Relaxed structures: Ta2Nb2V3N7

Biaxial strain was applied to Ta2Nb2V3N7 in the (001) plane. Positive strain is tensile. Indices refer to the conventional cell of the ordered crystal (C2/m). The atoms and the rest of the lattice relaxed, so that the only stress is the imposed one.

Ta2Nb2V3N7 (C2/m), unstable to distortion according to a learned potential, relaxed in PBEsol (VASP):
{"group": "C2/m", "cell": {"a": 13.141, "b": 2.999, "c": 7.473, "beta": 112.07}, "sites": [["N", "2b", 0, 0.5, 0], ["N", "4i", 0.0711, 0, 0.7027], ["N", "4i", 0.1444, 0.5, 0.4327], ["N", "4i", 0.2176, 0, 0.1682], ["Nb", "4i", 0.1502, 0.5, 0.932], ["Ta", "4i", 0.0737, 0, 0.2224], ["V", "2d", 0, 0.5, 0.5], ["V", "4i", 0.196, 0, 0.6174]]}

Ta2Nb2V3N7 (C2/m), -1.2% biaxial strain in the (001) plane, relaxed in r2SCAN (VASP):
{"group": "C2/m", "cell": {"a": 13.056, "b": 3.002, "c": 7.611, "beta": 111.92}, "sites": [["N", "2b", 0, 0.5, 0], ["N", "4i", 0.0741, 0, 0.7056], ["N", "4i", 0.1434, 0.5, 0.4291], ["N", "4i", 0.215, 0, 0.1711], ["Nb", "4i", 0.1559, 0.5, 0.9382], ["Ta", "4i", 0.0718, 0, 0.2247], ["V", "2d", 0, 0.5, 0.5], ["V", "4i", 0.1959, 0, 0.6098]]}

Ta2Nb2V3N7 (C2/m), -1.2% biaxial strain in the (001) plane, relaxed in PBEsol (VASP):
{"group": "C2/m", "cell": {"a": 12.982, "b": 2.963, "c": 7.552, "beta": 111.6}, "sites": [["N", "2b", 0, 0.5, 0], ["N", "4i", 0.0729, 0, 0.7015], ["N", "4i", 0.1434, 0.5, 0.4292], ["N", "4i", 0.2182, 0, 0.1692], ["Nb", "4i", 0.1502, 0.5, 0.9329], ["Ta", "4i", 0.0725, 0, 0.22], ["V", "2d", 0, 0.5, 0.5], ["V", "4i", 0.1979, 0, 0.6116]]}

Ta2Nb2V3N7 (C2/m), +1.2% biaxial strain in the (001) plane, relaxed in r2SCAN (VASP):
{"group": "C2/m", "cell": {"a": 13.374, "b": 3.075, "c": 7.469, "beta": 112.79}, "sites": [["N", "2b", 0, 0.5, 0], ["N", "4i", 0.072, 0, 0.7097], ["N", "4i", 0.1443, 0.5, 0.4349], ["N", "4i", 0.2127, 0, 0.1687], ["Nb", "4i", 0.1573, 0.5, 0.9376], ["Ta", "4i", 0.0738, 0, 0.2307], ["V", "2d", 0, 0.5, 0.5], ["V", "4i", 0.1928, 0, 0.6171]]}

Ta2Nb2V3N7 (C2/m), +1.2% biaxial strain in the (001) plane, relaxed in PBEsol (VASP):
{"group": "C2/m", "cell": {"a": 13.298, "b": 3.035, "c": 7.395, "beta": 112.57}, "sites": [["N", "2b", 0, 0.5, 0], ["N", "4i", 0.0695, 0, 0.704], ["N", "4i", 0.145, 0.5, 0.4365], ["N", "4i", 0.2164, 0, 0.167], ["Nb", "4i", 0.1505, 0.5, 0.9314], ["Ta", "4i", 0.0743, 0, 0.2255], ["V", "2d", 0, 0.5, 0.5], ["V", "4i", 0.1946, 0, 0.6247]]}

Ta2Nb2V3N7 (C2/m), +2.4% biaxial strain in the (001) plane, relaxed in r2SCAN (VASP):
{"group": "C2/m", "cell": {"a": 13.533, "b": 3.111, "c": 7.403, "beta": 113.26}, "sites": [["N", "2b", 0, 0.5, 0], ["N", "4i", 0.0709, 0, 0.7113], ["N", "4i", 0.1439, 0.5, 0.4372], ["N", "4i", 0.2118, 0, 0.1676], ["Nb", "4i", 0.1576, 0.5, 0.9371], ["Ta", "4i", 0.0744, 0, 0.233], ["V", "2d", 0, 0.5, 0.5], ["V", "4i", 0.1914, 0, 0.6206]]}

Ta2Nb2V3N7 (C2/m), +2.4% biaxial strain in the (001) plane, relaxed in PBEsol (VASP):
{"group": "C2/m", "cell": {"a": 13.456, "b": 3.071, "c": 7.314, "beta": 113.04}, "sites": [["N", "2b", 0, 0.5, 0], ["N", "4i", 0.0679, 0, 0.7049], ["N", "4i", 0.1453, 0.5, 0.4402], ["N", "4i", 0.2144, 0, 0.1648], ["Nb", "4i", 0.1508, 0.5, 0.93], ["Ta", "4i", 0.0743, 0, 0.2292], ["V", "2d", 0, 0.5, 0.5], ["V", "4i", 0.1945, 0, 0.6337]]}

Ta2Nb2V3N7 (C2/m), +2.4% biaxial strain in the (001) plane, other dimensions held, relaxed in r2SCAN (VASP):
{"group": "C2/m", "cell": {"a": 13.533, "b": 3.111, "c": 7.568, "beta": 112.83}, "sites": [["N", "2b", 0, 0.5, 0], ["N", "4i", 0.0719, 0, 0.7113], ["N", "4i", 0.143, 0.5, 0.4343], ["N", "4i", 0.2118, 0, 0.1676], ["Nb", "4i", 0.1587, 0.5, 0.9388], ["Ta", "4i", 0.0746, 0, 0.2315], ["V", "2d", 0, 0.5, 0.5], ["V", "4i", 0.1895, 0, 0.6133]]}

Ta2Nb2V3N7 (C2/m), +2.4% biaxial strain in the (001) plane, other dimensions held, relaxed in PBEsol (VASP):
{"group": "C2/m", "cell": {"a": 13.456, "b": 3.071, "c": 7.499, "beta": 112.56}, "sites": [["N", "2b", 0, 0.5, 0], ["N", "4i", 0.0695, 0, 0.7059], ["N", "4i", 0.1433, 0.5, 0.4354], ["N", "4i", 0.2162, 0, 0.1675], ["Nb", "4i", 0.152, 0.5, 0.9332], ["Ta", "4i", 0.0752, 0, 0.2255], ["V", "2d", 0, 0.5, 0.5], ["V", "4i", 0.1907, 0, 0.6198]]}
